Relaxed structures from a DFT study of Si on Sc's site in Sc2O3 (Ia-3)

They can include metastable forms and reference structures, such as a clean host or a free molecule. Learned potentials proposed many of the starting structures, and made any amorphous part.

A periodic cell (O48Sc31Si, net moment 1 μB), relaxed in HSE06:
80
Lattice="0 0 -9.8336 0 9.8336 0 9.8336 0 0" pbc="T T T"
Sc 0.028 0.029 -9.821
Sc 7.349 2.092 -9.826
Sc 2.414 2.792 -9.808
Sc 4.921 4.884 -9.827
Sc 9.829 4.934 -9.821
Sc 7.382 7.013 -9.818
Sc 2.526 7.724 -9.82
Sc 4.925 9.743 -9.806
O 6.285 3.586 -8.871
O 1.398 6.246 -8.866
O 8.518 8.546 -8.876
O 4.152 8.24 -8.745
O 3.292 1.067 -8.612
O 8.871 1.391 -8.528
O 0.924 3.549 -8.532
O 5.896 6.239 -8.531
O 6.165 0.921 -8.423
O 3.612 3.902 -8.416
O 8.562 5.864 -8.413
O 1.494 9.037 -8.313
Sc 4.888 2.408 -7.659
Sc 0.04 7.38 -7.691
Sc 7.021 4.892 -7.368
Sc 7.714 9.819 -7.357
Si 2.606 0.151 -7.302
Sc 2.107 4.932 -7.346
Sc 4.896 7.378 -7.106
Sc 9.804 2.487 -7.03
O 1.356 0.904 -6.424
O 8.532 3.959 -6.286
O 3.628 5.91 -6.301
O 3.248 8.753 -6.318
O 6.157 8.852 -6.303
O 3.824 1.337 -6.229
O 5.831 3.472 -6.19
O 0.931 6.297 -6.194
O 8.879 8.443 -6.204
O 8.472 1.279 -5.854
O 1.371 3.616 -5.856
O 6.312 6.172 -5.858
Sc 2.457 2.13 -4.886
Sc 7.36 2.778 -4.887
Sc 0.005 4.928 -4.897
Sc 4.923 4.921 -4.908
Sc 2.509 7.105 -4.896
Sc 7.352 7.702 -4.912
Sc 4.785 9.73 -4.912
Sc 9.81 9.801 -4.898
O 6.286 1.265 -3.967
O 3.527 3.616 -3.973
O 8.453 6.206 -3.955
O 1.364 8.55 -3.974
O 0.921 1.387 -3.661
O 8.891 3.524 -3.609
O 4.003 6.242 -3.609
O 5.929 8.406 -3.595
O 3.602 0.971 -3.521
O 6.208 3.961 -3.519
O 1.31 5.876 -3.517
O 8.562 8.896 -3.529
Sc 4.919 2.429 -2.804
Sc 0.004 7.373 -2.787
Sc 2.811 4.904 -2.454
Sc 2.123 9.809 -2.477
Sc 7.02 9.822 -2.465
Sc 7.72 4.91 -2.445
Sc 9.822 2.456 -2.103
Sc 4.906 7.374 -2.133
O 8.559 0.931 -1.366
O 1.288 3.964 -1.357
O 6.207 5.841 -1.369
O 3.63 8.911 -1.398
O 5.847 1.367 -1.273
O 3.953 3.474 -1.255
O 8.892 6.301 -1.277
O 0.945 8.451 -1.245
O 1.404 1.297 -0.952
O 8.44 3.62 -0.921
O 3.523 6.177 -0.948
O 6.328 8.533 -0.924

A periodic cell (O48Sc31Si, charge -1), relaxed in HSE06:
80
Lattice="0 0 -9.8336 0 9.8336 0 9.8336 0 0" pbc="T T T"
Sc 0.024 0.029 -9.831
Sc 4.893 0.004 -9.789
Sc 7.372 2.1 -9.827
Sc 0.011 4.922 -9.817
Sc 7.396 7.031 -9.821
Sc 2.537 7.728 -9.823
O 3.697 1.437 -9.095
O 6.308 3.621 -8.91
O 8.523 8.536 -8.861
O 1.398 6.249 -8.848
O 4.121 8.279 -8.713
O 8.914 1.378 -8.527
O 0.94 3.529 -8.54
O 5.907 6.284 -8.535
O 6.248 0.926 -8.435
O 3.624 4.03 -8.444
O 8.561 5.841 -8.43
O 1.472 9.027 -8.391
Sc 4.878 2.42 -7.743
Sc 0.019 7.356 -7.613
Sc 2.09 4.89 -7.376
Sc 7.02 4.909 -7.38
Sc 7.722 9.815 -7.364
Sc 4.892 7.415 -7.103
Sc 0.007 2.445 -7.025
Si 1.912 9.147 -6.776
O 1.417 0.851 -6.344
O 8.55 3.926 -6.314
O 3.565 5.946 -6.323
O 6.146 8.902 -6.316
O 5.888 3.587 -6.219
O 0.831 6.118 -6.189
O 8.742 8.378 -6.175
O 4.105 1.606 -6.068
O 3.398 8.746 -6.071
O 8.5 1.25 -5.854
O 1.38 3.546 -5.855
O 6.271 6.221 -5.867
Sc 4.908 0.105 -4.99
Sc 2.296 7.037 -4.989
Sc 2.525 2.113 -4.915
Sc 7.356 2.803 -4.939
Sc 9.803 4.84 -4.88
Sc 4.893 4.951 -4.94
Sc 7.299 7.698 -4.891
Sc 9.825 9.709 -4.892
O 6.318 1.3 -3.994
O 3.518 3.657 -3.973
O 8.416 6.174 -3.949
O 1.399 8.514 -3.853
O 3.946 6.351 -3.659
O 0.931 1.355 -3.648
O 8.853 3.482 -3.61
O 5.82 8.484 -3.638
O 3.631 0.948 -3.508
O 6.192 3.991 -3.544
O 1.26 5.852 -3.545
O 8.539 8.849 -3.501
Sc 4.926 2.474 -2.806
Sc 9.82 7.353 -2.755
Sc 7.015 0.002 -2.452
Sc 2.815 4.945 -2.476
Sc 2.114 0.009 -2.433
Sc 7.708 4.897 -2.443
Sc 0.014 2.448 -2.11
Sc 4.912 7.398 -2.124
O 8.568 0.923 -1.373
O 1.292 3.998 -1.408
O 6.214 5.866 -1.39
O 3.633 8.899 -1.416
O 5.904 1.407 -1.318
O 3.998 3.572 -1.319
O 8.893 6.288 -1.269
O 0.935 8.446 -1.219
O 3.528 6.21 -0.965
O 6.355 8.54 -0.964
O 1.388 1.311 -0.948
O 8.461 3.616 -0.929
Sc 2.506 2.821 -0.009
Sc 4.93 4.924 -0.001

A periodic cell (O48Sc31Si, net moment 1 μB), relaxed in HSE06:
80
Lattice="0 0 -9.8336 0 9.8336 0 9.8336 0 0" pbc="T T T"
Sc 4.793 0.057 -9.813
Sc 7.345 2.121 -9.822
Sc 4.928 4.907 -9.829
O 6.307 3.639 -8.877
O 1.379 6.222 -8.875
O 8.482 8.549 -8.874
O 4.015 8.307 -8.685
O 8.874 1.388 -8.524
O 0.924 3.538 -8.532
O 5.879 6.306 -8.538
O 3.24 1.007 -8.39
O 6.152 0.964 -8.434
O 3.623 3.904 -8.432
O 8.55 5.867 -8.439
O 1.391 8.935 -8.282
Sc 9.809 7.343 -7.7
Sc 4.894 2.444 -7.63
Sc 7.71 0.009 -7.374
Sc 2.106 4.901 -7.387
Sc 7.018 4.933 -7.373
Si 2.486 9.79 -7.337
Sc 4.885 7.422 -7.121
Sc 0.001 2.484 -7.037
O 1.418 0.854 -6.384
O 8.553 3.976 -6.307
O 3.606 5.941 -6.325
O 6.153 8.913 -6.315
O 5.885 3.584 -6.206
O 0.919 6.285 -6.198
O 8.868 8.449 -6.2
O 3.262 8.794 -6.208
O 4.102 1.603 -5.991
O 8.488 1.294 -5.852
O 1.383 3.604 -5.859
O 6.29 6.237 -5.863
Sc 4.918 0.105 -4.936
Sc 2.51 2.144 -4.883
Sc 7.367 2.828 -4.908
Sc 9.82 4.909 -4.904
Sc 4.917 4.959 -4.914
Sc 2.403 7.04 -4.929
Sc 7.333 7.736 -4.913
Sc 9.816 9.82 -4.878
O 6.311 1.303 -3.983
O 8.436 6.219 -3.97
O 1.398 8.549 -3.966
O 3.518 3.668 -3.949
O 3.949 6.365 -3.659
O 0.93 1.393 -3.642
O 8.885 3.535 -3.618
O 5.833 8.474 -3.64
O 3.62 0.934 -3.507
O 6.2 3.996 -3.531
O 1.285 5.88 -3.544
O 8.546 8.901 -3.525
Sc 4.902 2.46 -2.764
Sc 9.823 7.382 -2.788
Sc 7.718 4.923 -2.45
Sc 2.118 0.025 -2.422
Sc 7.008 0.008 -2.433
Sc 2.809 4.934 -2.446
Sc 9.829 2.466 -2.1
Sc 4.917 7.403 -2.105
O 8.558 0.93 -1.369
O 1.308 3.959 -1.386
O 6.21 5.867 -1.38
O 3.604 8.868 -1.419
O 5.919 1.415 -1.306
O 4 3.588 -1.293
O 8.894 6.306 -1.288
O 0.922 8.454 -1.239
O 1.359 1.284 -0.92
O 8.449 3.627 -0.937
O 3.528 6.201 -0.95
O 6.304 8.556 -0.948
Sc 9.809 0.029 -0.006
Sc 2.51 2.727 -0.013
Sc 0.011 4.906 0.001
Sc 7.366 7.043 -0.009
Sc 2.501 7.692 -0.01

A periodic cell (O48Sc31Si, charge +1), relaxed in DD-RSH-CAM:
80
Lattice="0 0 -9.8336 0 9.8336 0 9.8336 0 0" pbc="T T T"
Sc 7.341 2.116 -9.817
Sc 2.396 2.812 -9.802
Sc 4.916 4.897 -9.819
Sc 9.816 4.935 -9.828
Sc 7.372 7.031 -9.822
Sc 4.915 9.747 -9.791
O 6.282 3.615 -8.871
O 1.374 6.24 -8.867
O 8.505 8.555 -8.874
O 4.086 8.261 -8.727
O 3.28 1.024 -8.457
O 8.876 1.39 -8.524
O 0.921 3.562 -8.534
O 5.884 6.27 -8.528
O 6.162 0.946 -8.436
O 3.604 3.896 -8.425
O 8.546 5.878 -8.436
O 1.442 8.962 -8.313
Sc 9.822 7.36 -7.701
Sc 4.896 2.441 -7.621
Si 2.499 0.012 -7.363
Sc 7.717 0.01 -7.367
Sc 2.109 4.924 -7.367
Sc 7.017 4.926 -7.365
Sc 4.897 7.411 -7.111
Sc 9.822 2.494 -7.03
O 1.439 0.892 -6.416
O 8.545 3.973 -6.294
O 3.604 5.954 -6.31
O 3.281 8.827 -6.276
O 6.162 8.907 -6.295
O 5.882 3.579 -6.203
O 0.922 6.288 -6.2
O 8.875 8.465 -6.207
O 4.078 1.586 -6.011
O 8.504 1.298 -5.857
O 1.374 3.613 -5.863
O 6.281 6.236 -5.86
Sc 4.913 0.106 -4.941
Sc 2.503 2.156 -4.883
Sc 7.371 2.823 -4.908
Sc 9.816 4.918 -4.902
Sc 4.915 4.954 -4.914
Sc 2.397 7.037 -4.931
Sc 7.342 7.734 -4.916
Sc 9.82 9.819 -4.886
O 6.304 1.305 -3.97
O 8.44 6.225 -3.96
O 1.397 8.545 -3.973
O 3.526 3.664 -3.932
O 3.944 6.356 -3.65
O 0.934 1.384 -3.645
O 8.88 3.543 -3.613
O 5.837 8.477 -3.628
O 3.617 0.951 -3.497
O 6.202 3.991 -3.53
O 1.291 5.883 -3.543
O 8.542 8.906 -3.532
Sc 4.911 2.469 -2.787
Sc 9.817 7.384 -2.788
Sc 2.105 0.01 -2.45
Sc 7.006 0.01 -2.45
Sc 2.794 4.927 -2.449
Sc 7.711 4.926 -2.448
Sc 9.817 2.468 -2.111
Sc 4.909 7.384 -2.113
O 8.543 0.945 -1.367
O 1.291 3.97 -1.355
O 6.202 5.865 -1.367
O 3.616 8.902 -1.4
O 5.838 1.375 -1.272
O 8.88 6.31 -1.283
O 0.933 8.469 -1.253
O 3.943 3.496 -1.249
O 3.526 6.189 -0.965
O 1.396 1.306 -0.926
O 8.441 3.627 -0.937
O 6.306 8.547 -0.931
Sc 9.82 0.034 -0.011
Sc 2.503 7.697 -0.013

A periodic cell (O48Sc31Si, net moment 1 μB), relaxed in DD-RSH-CAM:
80
Lattice="0 0 -9.8336 0 9.8336 0 9.8336 0 0" pbc="T T T"
Sc 0.035 0.031 -9.822
Sc 7.354 2.093 -9.823
Sc 2.41 2.793 -9.81
Sc 4.917 4.89 -9.827
Sc 9.831 4.931 -9.82
Sc 7.381 7.017 -9.817
Sc 2.53 7.724 -9.816
Sc 4.928 9.737 -9.805
O 6.275 3.581 -8.87
O 1.392 6.252 -8.862
O 8.53 8.545 -8.871
O 4.162 8.228 -8.749
O 3.294 1.063 -8.59
O 8.87 1.384 -8.521
O 0.926 3.553 -8.528
O 5.902 6.229 -8.524
O 6.166 0.924 -8.429
O 3.607 3.893 -8.421
O 8.56 5.864 -8.421
O 1.502 9.039 -8.314
Sc 4.884 2.404 -7.653
Sc 0.037 7.377 -7.687
Sc 7.026 4.888 -7.366
Sc 7.709 9.819 -7.36
Si 2.596 0.155 -7.299
Sc 2.106 4.932 -7.348
Sc 4.901 7.377 -7.112
Sc 9.805 2.486 -7.03
O 1.365 0.91 -6.421
O 8.53 3.952 -6.28
O 3.622 5.922 -6.296
O 3.251 8.768 -6.335
O 6.155 8.845 -6.297
O 3.821 1.34 -6.22
O 5.833 3.476 -6.194
O 0.931 6.287 -6.197
O 8.871 8.452 -6.209
O 8.477 1.279 -5.859
O 1.366 3.614 -5.858
O 6.309 6.17 -5.861
Sc 2.458 2.134 -4.884
Sc 7.36 2.776 -4.891
Sc 0.002 4.929 -4.898
Sc 4.922 4.918 -4.909
Sc 2.506 7.105 -4.893
Sc 7.352 7.699 -4.914
Sc 4.782 9.737 -4.917
Sc 9.809 9.802 -4.897
O 6.281 1.268 -3.962
O 3.532 3.615 -3.969
O 8.459 6.209 -3.951
O 1.349 8.543 -3.977
O 0.927 1.378 -3.658
O 8.888 3.528 -3.606
O 4.001 6.236 -3.608
O 5.928 8.413 -3.6
O 3.602 0.974 -3.525
O 6.213 3.957 -3.527
O 1.315 5.883 -3.525
O 8.557 8.896 -3.535
Sc 4.918 2.427 -2.803
Sc 0.002 7.375 -2.787
Sc 2.813 4.906 -2.454
Sc 2.127 9.803 -2.482
Sc 7.02 9.822 -2.466
Sc 7.717 4.912 -2.446
Sc 9.826 2.452 -2.102
Sc 4.902 7.38 -2.134
O 8.557 0.933 -1.362
O 1.292 3.962 -1.353
O 6.212 5.844 -1.361
O 3.626 8.912 -1.389
O 5.851 1.363 -1.271
O 3.952 3.482 -1.258
O 8.887 6.296 -1.277
O 0.951 8.456 -1.248
O 1.402 1.3 -0.954
O 3.524 6.182 -0.954
O 8.445 3.618 -0.928
O 6.326 8.534 -0.927

A periodic cell (O48Sc31Si, charge -1), relaxed in DD-RSH-CAM:
80
Lattice="0 0 -9.8336 0 9.8336 0 9.8336 0 0" pbc="T T T"
Sc 0.025 0.029 -9.827
Sc 4.896 0.005 -9.793
Sc 7.372 2.101 -9.829
Sc 0.01 4.921 -9.818
Sc 7.396 7.03 -9.822
Sc 2.537 7.729 -9.818
O 3.721 1.456 -9.114
O 6.306 3.62 -8.91
O 8.529 8.531 -8.855
O 1.389 6.253 -8.843
O 4.125 8.277 -8.718
O 8.913 1.372 -8.525
O 0.942 3.535 -8.537
O 5.908 6.28 -8.533
O 6.255 0.927 -8.441
O 3.62 4.032 -8.45
O 8.557 5.842 -8.434
O 1.473 9.026 -8.383
Sc 4.883 2.424 -7.743
Sc 0.013 7.348 -7.602
Sc 2.091 4.893 -7.377
Sc 7.019 4.909 -7.381
Sc 7.722 9.814 -7.363
Sc 4.889 7.416 -7.106
Sc 0.006 2.444 -7.028
Si 1.913 9.148 -6.778
O 1.419 0.839 -6.339
O 8.547 3.923 -6.308
O 3.561 5.948 -6.315
O 6.144 8.901 -6.312
O 5.893 3.595 -6.219
O 0.833 6.107 -6.188
O 8.732 8.381 -6.174
O 4.111 1.612 -6.066
O 3.391 8.749 -6.074
O 8.507 1.25 -5.856
O 1.375 3.538 -5.86
O 6.263 6.225 -5.869
Sc 4.907 0.108 -4.991
Sc 2.292 7.036 -4.986
Sc 2.526 2.112 -4.919
Sc 7.358 2.803 -4.937
Sc 9.804 4.838 -4.881
Sc 4.894 4.951 -4.938
Sc 7.295 7.698 -4.891
Sc 9.822 9.705 -4.89
O 6.313 1.304 -3.992
O 3.523 3.655 -3.973
O 8.421 6.176 -3.948
O 1.389 8.509 -3.847
O 3.943 6.344 -3.655
O 0.933 1.347 -3.647
O 8.854 3.488 -3.607
O 5.822 8.488 -3.635
O 3.627 0.951 -3.515
O 6.196 3.987 -3.548
O 1.26 5.853 -3.548
O 8.535 8.846 -3.506
Sc 4.926 2.475 -2.806
Sc 9.818 7.352 -2.752
Sc 7.016 0.001 -2.452
Sc 2.814 4.945 -2.476
Sc 2.115 0.007 -2.434
Sc 7.708 4.898 -2.445
Sc 0.014 2.447 -2.11
Sc 4.911 7.398 -2.124
O 8.567 0.925 -1.367
O 1.295 3.996 -1.403
O 6.217 5.868 -1.386
O 3.63 8.896 -1.411
O 5.91 1.402 -1.324
O 3.997 3.581 -1.325
O 8.891 6.282 -1.271
O 0.938 8.453 -1.218
O 1.384 1.313 -0.95
O 3.531 6.214 -0.967
O 6.35 8.536 -0.967
O 8.466 3.613 -0.933
Sc 2.508 2.823 -0.013
Sc 4.929 4.926 -0.002

A periodic cell (O48Sc31Si, net moment 1 μB), relaxed in DD-RSH-CAM:
80
Lattice="0 0 -9.8336 0 9.8336 0 9.8336 0 0" pbc="T T T"
Sc 4.801 0.038 -9.813
Sc 7.343 2.122 -9.818
Sc 0.007 4.909 -9.832
Sc 4.927 4.907 -9.824
O 6.303 3.637 -8.87
O 1.376 6.223 -8.873
O 8.487 8.55 -8.87
O 4.03 8.292 -8.706
O 8.868 1.38 -8.519
O 0.922 3.55 -8.529
O 5.886 6.297 -8.533
O 3.242 0.992 -8.368
O 6.148 0.969 -8.439
O 3.615 3.891 -8.435
O 8.547 5.874 -8.446
O 1.402 8.931 -8.283
Sc 9.812 7.345 -7.701
Sc 4.895 2.444 -7.624
Sc 7.706 0.009 -7.371
Sc 2.103 4.903 -7.384
Sc 7.024 4.935 -7.371
Si 2.468 9.794 -7.335
Sc 4.886 7.425 -7.129
Sc 9.832 2.489 -7.038
O 1.424 0.858 -6.379
O 8.551 3.974 -6.299
O 3.603 5.949 -6.32
O 6.154 8.91 -6.307
O 5.89 3.592 -6.211
O 0.918 6.281 -6.202
O 8.865 8.455 -6.207
O 3.261 8.803 -6.236
O 4.109 1.615 -5.984
O 8.499 1.296 -5.856
O 1.377 3.598 -5.863
O 6.283 6.242 -5.864
Sc 4.921 0.113 -4.936
Sc 2.512 2.147 -4.878
Sc 7.367 2.827 -4.909
Sc 9.821 4.912 -4.904
Sc 4.918 4.956 -4.915
Sc 2.396 7.04 -4.931
Sc 7.338 7.735 -4.915
Sc 9.822 9.815 -4.881
O 6.309 1.304 -3.981
O 8.439 6.221 -3.966
O 1.395 8.546 -3.962
O 3.523 3.664 -3.943
O 3.946 6.358 -3.656
O 0.934 1.384 -3.638
O 8.881 3.541 -3.615
O 5.838 8.477 -3.64
O 3.615 0.931 -3.514
O 6.204 3.992 -3.536
O 1.29 5.884 -3.548
O 8.544 8.903 -3.53
Sc 4.896 2.452 -2.759
Sc 9.823 7.386 -2.792
Sc 7.714 4.924 -2.45
Sc 2.121 0.032 -2.413
Sc 7.009 0.009 -2.435
Sc 2.81 4.931 -2.447
Sc 9.828 2.464 -2.104
Sc 4.92 7.401 -2.107
O 8.551 0.935 -1.363
O 1.313 3.952 -1.375
O 6.213 5.868 -1.369
O 3.605 8.859 -1.42
O 5.922 1.409 -1.304
O 3.999 3.597 -1.296
O 8.89 6.303 -1.292
O 0.926 8.461 -1.242
O 3.535 6.202 -0.955
O 6.3 8.555 -0.954
O 1.34 1.296 -0.916
O 8.454 3.622 -0.941
Sc 9.807 0.029 -0.01
Sc 2.505 2.731 -0.019
Sc 7.366 7.047 -0.008
Sc 2.501 7.688 -0.015
